Relaxed structures: Li2CaHfF8

One point defect at a time was put into Li2CaHfF8: F vacancy (next to 1 Li); Hf interstitial; H interstitial. The perfect cell has 24 atoms. Its lattice was held, and the atoms relaxed.

A neutral F vacancy (next to 1 Li) in Li2CaHfF8 (I-4), 24-atom cell, spin-polarized, relaxed in HSE06 (doubtful: the result may have an error that comes from the set-up or the analysis):
23
Lattice="2.5578 -2.5578 5.2743 2.5578 -2.5578 -5.2743 5.1157 5.1157 0" pbc="T T T"
F 6.928 1.076 -4.36
F 3.307 -1.109 -4.337
Hf 2.579 0.002 -2.643
Li 5.117 2.557 -2.629
F 3.656 -1.617 -1.884
F 6.599 1.618 -1.912
F 6.589 -0.747 -0.955
F 8.753 0.749 -0.946
F 3.647 0.763 -0.943
Ca 7.66 -2.565 -0.005
Ca 2.575 -2.539 -0.01
Li 5.118 0.008 -0.003
Li 10.171 0.037 0.033
F 4.358 -1.453 0.947
F 5.881 1.489 0.927
F 6.78 -1.462 1.894
F 1.596 -1.448 1.875
F 3.523 1.45 1.89
F 8.617 1.481 1.955
Li 2.564 -0.013 2.636
Hf 5.115 2.558 2.623
F 3.972 -1.019 3.42
F 6.192 0.944 3.361

A neutral F vacancy (next to 1 Li) in Li2CaHfF8 (I-4), 24-atom cell, spin-polarized, relaxed in PBEsol (doubtful: the result may have an error that comes from the set-up or the analysis):
23
Lattice="2.5511 -2.5511 5.2311 2.5511 -2.5511 -5.2311 5.1022 5.1022 0" pbc="T T T"
F 3.302 -1.102 -4.305
F 6.9 1.072 -4.324
Hf 2.576 0.01 -2.626
Li 5.107 2.553 -2.598
F 3.631 -1.61 -1.859
F 6.58 1.613 -1.883
F 6.568 -0.755 -0.943
F 8.733 0.748 -0.934
F 3.64 0.773 -0.94
Ca 2.568 -2.541 -0.003
Li 5.105 0.012 -0.004
Li 10.183 0.014 0.002
F 4.34 -1.446 0.936
F 5.873 1.484 0.917
F 6.763 -1.457 1.868
F 1.59 -1.443 1.853
F 3.51 1.443 1.865
F 8.592 1.489 1.95
Li 2.551 -0.01 2.614
Hf 5.1 2.552 2.603
F 6.17 0.934 3.341
F 3.954 -1.021 3.402
Ca 5.091 -0.006 5.226

A neutral F vacancy (next to 1 Li) in Li2CaHfF8 (I-4), 24-atom cell, spin-polarized, relaxed in r2SCAN (doubtful: the result may have an error that comes from the set-up or the analysis):
23
Lattice="2.5447 -2.5447 5.2497 2.5447 -2.5447 -5.2497 5.0895 5.0895 0" pbc="T T T"
F 3.284 -1.111 -4.314
F 6.89 1.078 -4.345
Hf 2.565 0.001 -2.624
Li 5.087 2.542 -2.619
F 3.646 -1.614 -1.865
F 6.564 1.62 -1.9
F 6.542 -0.744 -0.951
F 8.717 0.741 -0.942
F 3.638 0.769 -0.937
Ca 2.567 -2.529 -0.007
Ca 7.616 -2.548 -0.003
Li 5.09 0.011 0
Li 10.157 0.02 -0.002
F 5.856 1.475 0.92
F 4.332 -1.431 0.952
F 6.752 -1.455 1.881
F 1.592 -1.434 1.861
F 3.498 1.437 1.871
F 8.556 1.48 1.952
Li 2.553 -0.012 2.624
Hf 5.087 2.547 2.608
F 6.153 0.925 3.348
F 3.936 -1.017 3.424

A neutral F vacancy (next to 1 Li) in Li2CaHfF8 (I-4), 24-atom cell, spin-polarized, relaxed in r2SCAN+rVV10 (doubtful: the result may have an error that comes from the set-up or the analysis):
23
Lattice="2.5323 -2.5323 5.2305 2.5323 -2.5323 -5.2305 5.0647 5.0647 0" pbc="T T T"
F 3.263 -1.112 -4.296
F 6.855 1.079 -4.332
Hf 2.552 -0.001 -2.611
Li 5.061 2.531 -2.609
F 3.637 -1.608 -1.853
F 6.53 1.621 -1.89
F 6.5 -0.74 -0.949
F 8.679 0.734 -0.937
F 3.628 0.77 -0.934
Ca 2.557 -2.516 -0.005
Ca 7.576 -2.534 -0.003
Li 5.065 0.013 0.002
F 5.83 1.463 0.915
F 4.311 -1.414 0.955
F 1.587 -1.421 1.85
F 6.722 -1.447 1.872
F 3.477 1.425 1.858
F 8.504 1.476 1.946
Li 2.542 -0.012 2.613
Hf 5.061 2.536 2.598
F 6.12 0.913 3.337
F 3.906 -1.014 3.422
Li 2.529 -2.522 5.21

A neutral Hf interstitial in Li2CaHfF8 (I-4), 24-atom cell, spin-polarized, relaxed in HSE06:
25
Lattice="2.5578 -2.5578 5.2743 2.5578 -2.5578 -5.2743 5.1157 5.1157 0" pbc="T T T"
Ca 5.189 -0.057 -5.07
F 6.462 1.894 -4.365
F 3.15 -1.104 -4.305
F 4.293 0.876 -3.187
Hf 7.773 1.287 -2.91
Hf 2.544 -0.003 -2.574
Li 5.103 -2.53 -2.019
F 3.493 -1.671 -1.862
F 6.284 1.761 -1.545
F 6.421 -1.248 -1.123
F 8.864 1.205 -1.066
F 3.653 0.638 -0.854
F 1.446 -0.699 -0.849
Li 5.445 0.229 -0.726
Ca 2.509 -2.458 0.221
F 6.378 0.63 0.873
F 4.502 -1.428 1.061
F 3.096 1.004 1.733
F 1.977 -1.037 1.776
F 8.514 1.63 2.066
Hf 4.997 1.157 2.3
Li 7.67 0.001 2.409
F 4.086 -0.965 3.495
F 6.439 0.687 3.677
Li 2.489 -2.357 4.933

A neutral Hf interstitial in Li2CaHfF8 (I-4), 24-atom cell, spin-polarized, relaxed in r2SCAN:
25
Lattice="2.5447 -2.5447 5.2497 2.5447 -2.5447 -5.2497 5.0895 5.0895 0" pbc="T T T"
Ca 5.158 -0.05 -5.051
F 6.4 1.895 -4.355
F 3.12 -1.108 -4.289
F 4.286 0.863 -3.155
Hf 7.733 1.283 -2.922
Hf 2.532 -0.001 -2.553
Li 5.077 -2.518 -1.992
F 3.49 -1.657 -1.838
F 6.248 1.75 -1.547
F 6.399 -1.23 -1.122
F 8.804 1.18 -1.071
F 1.441 -0.712 -0.827
F 3.629 0.647 -0.825
Li 5.416 0.233 -0.728
Ca 2.5 -2.458 0.212
F 6.376 0.615 0.86
F 4.497 -1.39 1.055
F 3.057 1.007 1.739
F 1.989 -1.043 1.777
F 8.461 1.636 2.066
Hf 4.971 1.141 2.266
Li 7.633 0.003 2.381
F 4.045 -0.97 3.5
F 6.417 0.703 3.657
Li 2.467 -2.364 4.886

A neutral Hf interstitial in Li2CaHfF8 (I-4), 24-atom cell, spin-polarized, relaxed in r2SCAN+rVV10:
25
Lattice="2.5323 -2.5323 5.2305 2.5323 -2.5323 -5.2305 5.0647 5.0647 0" pbc="T T T"
Ca 5.133 -0.044 -5.035
F 3.096 -1.109 -4.277
F 6.354 1.895 -4.348
F 4.275 0.857 -3.133
Hf 7.699 1.282 -2.929
Hf 2.522 0 -2.539
Li 5.053 -2.506 -1.966
F 3.473 -1.654 -1.824
F 6.218 1.748 -1.549
F 6.368 -1.218 -1.12
F 8.755 1.163 -1.073
F 1.434 -0.71 -0.811
F 3.615 0.643 -0.807
Li 5.396 0.241 -0.736
Ca 2.489 -2.456 0.209
F 6.36 0.602 0.849
F 4.484 -1.367 1.052
F 3.02 1.009 1.744
F 2 -1.048 1.782
F 8.414 1.632 2.068
Hf 4.942 1.127 2.242
Li 7.597 0.004 2.369
F 4.025 -0.963 3.496
F 6.388 0.706 3.639
Li 2.446 -2.365 4.854

A neutral H interstitial in Li2CaHfF8 (I-4), 24-atom cell, spin-polarized, relaxed in HSE06:
25
Lattice="2.5578 -2.5578 5.2743 2.5578 -2.5578 -5.2743 5.1157 5.1157 0" pbc="T T T"
F 6.92 1.069 -4.375
F 3.259 -1.083 -4.314
Li 5.109 -2.546 -2.651
Hf 2.551 0.012 -2.602
Li 5.109 2.569 -2.561
F 3.672 -1.581 -1.878
F 6.613 1.636 -1.926
F 6.534 -0.745 -1.013
F 8.799 0.768 -1.013
F 1.494 -0.755 -0.904
F 3.608 0.779 -0.904
Ca 2.596 -2.547 0.004
Ca 7.622 -2.545 0.004
Li 0.012 -0.003 -0.012
Li 5.09 0.026 -0.012
H 7.667 0.012 0.651
F 5.855 1.513 0.9
F 4.4 -1.452 0.96
F 1.592 -1.432 1.853
F 3.51 1.456 1.853
F 6.748 -1.52 1.972
F 8.585 1.543 1.972
Hf 5.109 2.569 2.593
F 6.163 0.945 3.348
F 3.988 -0.954 3.396

A neutral H interstitial in Li2CaHfF8 (I-4), 24-atom cell, spin-polarized, relaxed in PBEsol:
25
Lattice="2.5511 -2.5511 5.2311 2.5511 -2.5511 -5.2311 5.1022 5.1022 0" pbc="T T T"
F 3.261 -1.078 -4.277
F 6.894 1.065 -4.344
Li 5.095 -2.539 -2.63
Hf 2.544 0.012 -2.576
Li 5.095 2.563 -2.55
F 6.599 1.632 -1.902
F 3.667 -1.575 -1.849
F 6.511 -0.75 -1.001
F 8.782 0.774 -1.001
F 1.492 -0.764 -0.89
F 3.596 0.788 -0.89
Ca 2.59 -2.546 0.006
Ca 7.601 -2.532 0.006
Li 0.013 -0.002 -0.006
Li 5.075 0.025 -0.006
H 7.647 0.011 0.605
F 5.847 1.509 0.887
F 4.379 -1.45 0.954
F 1.587 -1.427 1.829
F 3.502 1.451 1.829
F 6.732 -1.511 1.95
F 8.561 1.535 1.95
Hf 5.095 2.563 2.572
F 6.143 0.942 3.329
F 3.972 -0.953 3.382

A neutral H interstitial in Li2CaHfF8 (I-4), 24-atom cell, spin-polarized, relaxed in r2SCAN:
25
Lattice="2.5447 -2.5447 5.2497 2.5447 -2.5447 -5.2497 5.0895 5.0895 0" pbc="T T T"
F 6.88 1.067 -4.363
F 3.238 -1.087 -4.289
Hf 2.538 0.012 -2.581
Li 5.083 2.556 -2.547
F 3.666 -1.574 -1.857
F 6.588 1.641 -1.917
F 6.484 -0.738 -1.014
F 8.77 0.762 -1.014
F 1.484 -0.76 -0.892
F 3.591 0.783 -0.892
Ca 2.593 -2.541 0.004
Ca 7.572 -2.525 0.004
Li 0.015 -0.006 -0.011
Li 5.061 0.029 -0.011
H 7.627 0.011 0.639
F 5.83 1.501 0.886
F 4.382 -1.435 0.961
F 1.587 -1.417 1.832
F 3.489 1.44 1.832
F 6.728 -1.516 1.969
F 8.526 1.539 1.968
Li 2.538 0.012 2.606
Hf 5.083 2.556 2.574
F 6.122 0.927 3.332
F 3.954 -0.948 3.393

A neutral H interstitial in Li2CaHfF8 (I-4), 24-atom cell, spin-polarized, relaxed in r2SCAN+rVV10:
25
Lattice="2.5323 -2.5323 5.2305 2.5323 -2.5323 -5.2305 5.0647 5.0647 0" pbc="T T T"
F 6.843 1.065 -4.352
F 3.218 -1.088 -4.27
Hf 2.525 0.012 -2.567
Li 5.058 2.544 -2.531
F 6.56 1.642 -1.91
F 3.659 -1.567 -1.843
F 6.442 -0.733 -1.015
F 8.739 0.756 -1.015
F 1.475 -0.761 -0.885
F 3.576 0.784 -0.885
Ca 2.588 -2.532 0.005
Ca 7.528 -2.51 0.005
Li 0.016 -0.008 -0.012
Li 5.035 0.032 -0.012
H 7.59 0.012 0.633
F 5.805 1.491 0.878
F 4.365 -1.421 0.961
F 1.581 -1.402 1.816
F 3.47 1.425 1.816
F 6.706 -1.51 1.965
F 8.475 1.533 1.965
Li 2.525 0.012 2.593
Hf 5.058 2.544 2.561
F 6.088 0.913 3.321
F 3.924 -0.942 3.388
